Crystal record: La3InN2 (P63/mmc)

La3InN2 was built from Y3InN2 (P63/mmc) by replacing Y by La.

We optimised the atoms and lattice with plane-wave r2SCAN in VASP, keeping the symmetry. For comparison we relaxed it with PBEsol (VASP) and the machine-learned potential PET-OMat-S.

Computing times, on virtual CPUs of a shared Intel Xeon server
Method | k-points | One run
r2SCAN (VASP) | 11×11×2 | 3.6 min on 12 CPUs
PBEsol (VASP) | 11×11×2 | 3.1 min on 6 CPUs
PET-OMat-S | n/a | under 1 s on 1 CPU
One run is the wall time to compute the 12-atom cell from scratch, at fixed geometry with those k-points, plus any analysis of its bands, orbitals and charges, which differs between methods.

A machine-learned potential finds that this structure, once disturbed, distorts and gains at least 11 meV per atom. The density of states is a broadened average over interpolated bands, and can be 20% or more from the value at the Fermi level itself.

The crystal is hexagonal (P63/mmc). Its primitive cell in POSCAR format:
La3InN2
1.0
3.7389 0 0
-1.8694 3.238 0
0 0 23.1993
N La In
4 6 2
Direct
0.3333 0.6667 0.5704
0.6667 0.3333 0.4296
0.6667 0.3333 0.0704
0.3333 0.6667 0.9296
0 0 0
0 0 0.5
0.3333 0.6667 0.1267
0.6667 0.3333 0.8733
0.6667 0.3333 0.6267
0.3333 0.6667 0.3733
0 0 0.25
0 0 0.75

At 0 K, PET-OMat-S finds it unstable, with imaginary vibration in a supercell of 48 atoms (down to 26i cm⁻¹).

Property | Method and value
Formation energy (eV/atom) | r2SCAN gives −1.211, PBEsol gives −1.095, PET-OMat-S gives −1.063
Volume per atom (Å³) | r2SCAN gives 23.40, PBEsol gives 22.51, PET-OMat-S gives 23.38
Bulk modulus (GPa) | PET-OMat-S gives 66
Density of states within 0.4 eV of E_F (states/eV per atom) | r2SCAN gives 0.63, PBEsol gives 0.65

It has no band gap in r2SCAN, and the states at the Fermi level are mainly La d and In p.